Relaxed structures: CdGeSb2Te5

Biaxial strain was applied to CdGeSb2Te5 in the (0001) plane. Positive strain is tensile. Indices refer to the conventional cell of the ordered crystal (P3m1). The atoms and the rest of the lattice relaxed, so that the only stress is the imposed one.

CdGeSb2Te5 (P3m1), -2% biaxial strain in the (0001) plane, relaxed in rev-vdW-DF2 (VASP):
{"group": "P3m1", "cell": {"a": 4.234, "c": 17.262}, "sites": [["Cd", "1c", "2/3", "1/3", 0.1008], ["Ge", "1b", "1/3", "2/3", 0.897], ["Sb", "1a", 0, 0, 0.3194], ["Sb", "1a", 0, 0, 0.6819], ["Te", "1a", 0, 0, 0.998], ["Te", "1b", "1/3", "2/3", 0.202], ["Te", "1b", "1/3", "2/3", 0.5804], ["Te", "1c", "2/3", "1/3", 0.4206], ["Te", "1c", "2/3", "1/3", 0.8]]}

CdGeSb2Te5 (P3m1), -1% biaxial strain in the (0001) plane, relaxed in rev-vdW-DF2 (VASP):
{"group": "P3m1", "cell": {"a": 4.277, "c": 17.072}, "sites": [["Cd", "1c", "2/3", "1/3", 0.1009], ["Ge", "1b", "1/3", "2/3", 0.8968], ["Sb", "1a", 0, 0, 0.3198], ["Sb", "1a", 0, 0, 0.6814], ["Te", "1a", 0, 0, 0.9982], ["Te", "1b", "1/3", "2/3", 0.2022], ["Te", "1b", "1/3", "2/3", 0.5799], ["Te", "1c", "2/3", "1/3", 0.4209], ["Te", "1c", "2/3", "1/3", 0.7998]]}

CdGeSb2Te5 (P3m1), +1% biaxial strain in the (0001) plane, relaxed in rev-vdW-DF2 (VASP):
{"group": "P3m1", "cell": {"a": 4.363, "c": 16.694}, "sites": [["Cd", "1c", "2/3", "1/3", 0.1012], ["Ge", "1b", "1/3", "2/3", 0.8965], ["Sb", "1a", 0, 0, 0.3206], ["Sb", "1a", 0, 0, 0.6805], ["Te", "1a", 0, 0, 0.9985], ["Te", "1b", "1/3", "2/3", 0.2028], ["Te", "1b", "1/3", "2/3", 0.5791], ["Te", "1c", "2/3", "1/3", 0.4214], ["Te", "1c", "2/3", "1/3", 0.7995]]}

CdGeSb2Te5 (P3m1), +2% biaxial strain in the (0001) plane, relaxed in rev-vdW-DF2 (VASP):
{"group": "P3m1", "cell": {"a": 4.406, "c": 16.5}, "sites": [["Cd", "1c", "2/3", "1/3", 0.1014], ["Ge", "1b", "1/3", "2/3", 0.8964], ["Sb", "1a", 0, 0, 0.321], ["Sb", "1a", 0, 0, 0.68], ["Te", "1a", 0, 0, 0.9988], ["Te", "1b", "1/3", "2/3", 0.203], ["Te", "1b", "1/3", "2/3", 0.5786], ["Te", "1c", "2/3", "1/3", 0.4215], ["Te", "1c", "2/3", "1/3", 0.7994]]}

CdGeSb2Te5 (P3m1), +2% biaxial strain in the (0001) plane, other dimensions held, relaxed in rev-vdW-DF2 (VASP):
{"group": "P3m1", "cell": {"a": 4.406, "c": 16.883}, "sites": [["Cd", "1c", "2/3", "1/3", 0.1007], ["Ge", "1b", "1/3", "2/3", 0.8971], ["Sb", "1a", 0, 0, 0.3183], ["Sb", "1a", 0, 0, 0.6827], ["Te", "1a", 0, 0, 0.9988], ["Te", "1b", "1/3", "2/3", 0.2012], ["Te", "1b", "1/3", "2/3", 0.583], ["Te", "1c", "2/3", "1/3", 0.4172], ["Te", "1c", "2/3", "1/3", 0.8008]]}
